Tetragonal LiCaSb from first principles

The starting structure is that of MgAgSb (P4/nmm), with Mg replaced by Ca and Ag replaced by Li.

PBEsol: plane-wave DFT (GPAW), gave the structure
G0W0@PBE: many-body GW (VASP), at the PBEsol geometry
PET-OMat-S+D3(BJ): machine-learned potential, relaxed for itself
r2SCAN: meta-GGA DFT (VASP), relaxed for itself

Computing times, on virtual CPUs of a shared server
Method | k-points | One run
PBEsol (GPAW) | 6×6×4 | 97 s on 2 CPUs
r2SCAN (VASP) | 6×6×4 | not given
HSE06 (VASP) | 3×3×2 | not given
G0W0@PBE (VASP) | 3×3×2 | not given
PET-OMat-S+D3(BJ) | n/a | under 1 s on 1 CPU
One run is the wall time to compute the 6-atom cell from scratch, at fixed geometry with those k-points, plus any analysis of its bands, orbitals and charges, which differs between methods.

The G0W0@PBE gap is rough, as its k-mesh is coarse.

The crystal is tetragonal (P4/nmm). Its primitive cell in POSCAR format:
LiCaSb
1.0
-4.4801 0 0
0 -4.4801 0
0 0 7.2868
Li Ca Sb
2 2 2
Direct
0 0 0
0.5 0.5 0
0 0.5 0.6706
0.5 0 0.3294
0 0.5 0.2361
0.5 0 0.7639

At 0 K, PBEsol finds no imaginary vibration at the zone centre.

Property | PBEsol | G0W0@PBE | PET-OMat-S+D3(BJ) | r2SCAN
Band gap (eV) | 0.74 | 1.71 | n/a | 1.17
Formation energy (eV/atom) | −0.942 | n/a | −0.975 | −1.078
Volume per atom (Å³) | 24.38 | n/a | 23.70 | 25.17
Bulk modulus (GPa) | 39 | n/a | 41 | n/a
Harmonic-mean hole mass (m_e) | 0.27 | n/a | n/a | 0.30
Shear modulus (GPa) | 28 | n/a | 31 | n/a
Debye temperature from elasticity (K) | 309 | n/a | 319 | n/a
Highest TO phonon at Γ (cm⁻¹) | 378 | n/a | 396 | 375

In PBEsol the gap is nearly direct; the valence edge is mainly Sb p; the conduction edge is mainly Ca d.